Computed properties of K2H2Te (C2/c)

The starting structure is a calculated one from the Alexandria database (agm003401614).

Structure relaxed by HSE06 in our DFT code. Relaxed separately: r2SCAN+SOC (our DFT code), PBEsol+SOC (our DFT code) and the machine-learned potential MACE-MPA-0.

Computing times, on virtual CPUs of a shared AMD EPYC server
Method | k-points | One run
HSE06 (our DFT code) | 5×5×3 | 66 s on 2 CPUs
r2SCAN (our DFT code) | 5×5×3 | 50 s on 1 CPU
PBEsol+SOC (our DFT code) | 5×5×3 | 57 s on 1 CPU
r2SCAN+SOC (our DFT code) | 5×5×3 | 67 s on 2 CPUs
SCAN+rVV10 (VASP) | 5×5×3 | not given
DD-RSH-CAM (our DFT code) | 3×3×2 | 61 s on 1 CPU
HSE06+BSE (VASP) | 5×5×3 | not given
MACE-MPA-0 | n/a | under 1 s on 1 CPU
One run is the wall time to compute the 10-atom cell from scratch, at fixed geometry with those k-points, plus any analysis of its bands, orbitals and charges, which differs between methods. One run of DD-RSH-CAM (our DFT code) leaves out the run for its permittivity. The time of a method with +BSE in its name includes its semilocal bands and screening, but not the run whose gap it borrows.

Property | HSE06 | r2SCAN+SOC | PBEsol+SOC | MACE-MPA-0
Band gap (eV) | 4.11 | 3.61 | 3.11 | n/a
Formation energy (eV/atom) | −0.684 | −0.734 | −0.605 | −0.672
Volume per atom (Å³) | 27.82 | 27.52 | 26.51 | 28.10
Bulk modulus (GPa) | n/a | n/a | 14 | 13
Shear modulus (GPa) | n/a | n/a | 5 | 4
Debye temperature from elasticity (K) | n/a | n/a | 157 | 134
Highest TO phonon at Γ (cm⁻¹) | 4292 | n/a | 4024 | 4148

In HSE06 the gap is nearly direct. The hybrid DD-RSH-CAM in our DFT code disagrees on the band gap, giving 5.26 eV. Excitons were added by the Bethe-Salpeter equation (HSE06+BSE, in VASP), on PBEsol bands moved rigidly to the gap of HSE06. In tests, such excitons' binding energies lay up to 35% above those of published calculations. The ions are held still. In a polar crystal their screening weakens the real binding, at times severalfold if it is well under 1 eV. The equation's k-mesh and limited bands can put its refractive index 5% off, or 10% near the absorption edge. HSE06's gap is often 1 to 3 eV too narrow in a wide-gap crystal, and about 1 eV in a thin film, which puts the excitons too low by as much, and an index up to 15% too high. In HSE06+BSE, the lowest direct exciton's binding energy is 0.91 eV, the lowest bright exciton's energy is 3.22 eV and the mean refractive index at 589 nm is 2.30. The binding energy counts from the smallest direct gap, and that exciton is bright.

At 0 K, HSE06 finds it unstable, with imaginary vibration at the zone centre (down to 27i cm⁻¹).

The crystal is monoclinic (C2/c). Its primitive cell in fractional coordinates:
a, b, c = 5.861, 5.861, 10.085 Å; α, β, γ = 107.92°, 107.92°, 59.16°
H 0.9282 0.5203 0.9812
H 0.0718 0.4797 0.0188
H 0.4797 0.0718 0.5188
H 0.5203 0.9282 0.4812
K 0.8897 0.3626 0.6266
K 0.1103 0.6374 0.3734
K 0.6374 0.1103 0.8734
K 0.3626 0.8897 0.1266
Te 0.2685 0.7315 0.75
Te 0.7315 0.2685 0.25